Relaxed structures: AgCuBiO4

One point defect at a time was put into AgCuBiO4: Bi-on-Cu antisite; Bi interstitial. The perfect cell has 28 atoms. Its lattice was held, and the atoms relaxed.

AgCuBiO4 (Imma), spin-polarized, relaxed in r2SCAN:
{"group": "Imma", "cell": {"a": 5.751, "b": 6.546, "c": 10.161}, "sites": [["Ag", "4e", 0, 0.25, 0.6838], ["Bi", "4a", 0, 0, 0], ["Cu", "4c", 0.25, 0.25, 0.25], ["O", "8h", 0, 0.0529, 0.2098], ["O", "8i", 0.2405, 0.25, 0.9877]]}

AgCuBiO4 (Imma), spin-polarized, relaxed in PBEsol:
{"group": "Imma", "cell": {"a": 5.727, "b": 6.576, "c": 10.093}, "sites": [["Ag", "4e", 0, 0.25, 0.6862], ["Bi", "4a", 0, 0, 0], ["Cu", "4c", 0.25, 0.25, 0.25], ["O", "8h", 0, 0.0578, 0.2168], ["O", "8i", 0.2443, 0.25, 0.9842]]}

A neutral Bi-on-Cu antisite in AgCuBiO4 (Imma), 28-atom cell, spin-polarized, relaxed in r2SCAN:
28
Lattice="-2.8757 3.2732 5.0803 2.8757 -3.2732 5.0803 5.7514 6.5464 0" pbc="T T T"
Bi 0 0 0
O 1.384 1.555 0.309
Ag 2.992 1.649 1.902
O 5.396 3.543 2.025
O 5.41 6.343 2.088
Cu 4.119 4.932 2.45
Bi 1.438 -1.637 2.54
Cu 1.438 4.91 2.54
O 2.814 3.611 2.943
O 2.789 6.255 2.867
Ag -0.023 1.639 3.382
O 1.505 -1.601 4.939
O 1.551 1.562 4.999
Bi 2.72 6.517 4.985
O 4.349 1.694 5.067
Bi 2.876 3.273 5.08
O 1.403 4.853 5.093
Bi 3.032 0.029 5.175
O 4.2 4.985 5.162
O 4.246 8.148 5.222
Ag 5.774 4.907 6.778
O 2.937 2.935 7.217
O 2.962 0.292 7.294
Cu 1.633 1.615 7.711
O 0.342 0.203 8.072
O 0.356 3.003 8.135
Ag 2.76 4.898 8.259
O 4.368 4.992 9.852

A neutral Bi-on-Cu antisite in AgCuBiO4 (Imma), 28-atom cell, spin-polarized, relaxed in PBEsol (doubtful):
28
Lattice="-2.8633 3.2882 5.0466 2.8633 -3.2882 5.0466 5.7265 6.5764 0" pbc="T T T"
Bi 0 0 0
O 1.415 1.745 0.352
Ag 2.994 1.677 1.871
O 5.352 3.54 2.107
O 5.336 6.315 2.237
Bi 1.432 -1.644 2.523
Cu 1.432 4.932 2.523
Cu 4.121 4.926 2.498
O 2.811 6.23 2.836
O 2.817 3.631 2.887
Ag -0.159 1.701 3.306
O 1.534 1.623 4.823
O 1.443 -1.421 4.901
Bi 2.863 3.288 5.047
O 1.391 4.843 5.04
Bi 2.732 6.519 4.992
Bi 2.994 0.057 5.101
O 4.336 1.733 5.053
O 4.284 7.998 5.193
O 4.192 4.953 5.27
Ag 5.885 4.875 6.787
O 2.91 2.945 7.207
O 2.915 0.346 7.257
Cu 1.605 1.65 7.596
O 0.391 0.261 7.856
O 0.375 3.037 7.986
Ag 2.732 4.9 8.223
O 4.311 4.832 9.742

A neutral Bi interstitial in AgCuBiO4 (Imma), 28-atom cell, spin-polarized, relaxed in r2SCAN:
29
Lattice="-2.8757 3.2732 5.0803 2.8757 -3.2732 5.0803 5.7514 6.5464 0" pbc="T T T"
Ag 2.997 0.969 2.082
O 5.939 6.042 2.146
Cu 4.416 4.896 2.615
Ag -0.187 2.202 2.991
O 2.894 3.737 2.971
O 3.184 6.343 3.071
Cu 1.255 4.753 3.23
O 2.723 -1.093 3.453
O 3.943 1.344 4.043
O 1.158 2.201 4.715
Bi 0.83 0.014 4.8
Bi 3.044 3.005 5.038
Bi 2.723 -3.049 5.096
O 1.602 4.95 5.135
O 4.623 5.323 5.1
Bi 2.876 6.574 5.141
O 1.213 7.846 5.118
O 4.271 8.128 5.172
Bi 5 0.045 5.497
O -1.209 4.462 5.452
O 1.675 -1.549 6.198
O 3.022 1.022 6.769
Ag 5.333 4.424 6.833
O 0.257 0.532 6.881
Cu -1.128 1.734 6.996
O 2.845 6.75 7.271
Cu 1.48 1.633 7.674
Ag 2.96 4.783 7.927
O 2.719 2.737 8.473

A neutral Bi interstitial in AgCuBiO4 (Imma), 28-atom cell, spin-polarized, relaxed in PBEsol (doubtful):
29
Lattice="-2.8633 3.2882 5.0466 2.8633 -3.2882 5.0466 5.7265 6.5764 0" pbc="T T T"
Ag 2.923 0.954 2.119
O 5.882 6.04 2.184
Cu 4.385 4.907 2.594
O 2.85 3.802 2.933
Ag -0.119 2.228 2.984
O 3.173 6.357 2.986
Cu 1.226 4.783 3.204
O 2.706 -1.127 3.489
O 3.909 1.348 3.992
O 1.149 2.223 4.71
Bi 0.841 0.017 4.772
Bi 3.048 3.028 5.036
O 4.611 5.334 5.022
O 1.2 7.901 5.019
Bi 2.709 -3.061 5.084
O 1.584 4.969 5.059
Bi 2.872 6.621 5.069
O 4.267 8.184 5.126
O -1.162 4.451 5.448
Bi 4.993 0.029 5.472
O 1.712 -1.523 6.218
O 3.069 1.061 6.697
Ag 5.314 4.462 6.767
O 0.238 0.499 6.863
Cu -1.138 1.72 6.98
O 2.784 6.783 7.216
Cu 1.468 1.622 7.627
Ag 2.926 4.806 7.849
O 2.723 2.755 8.387
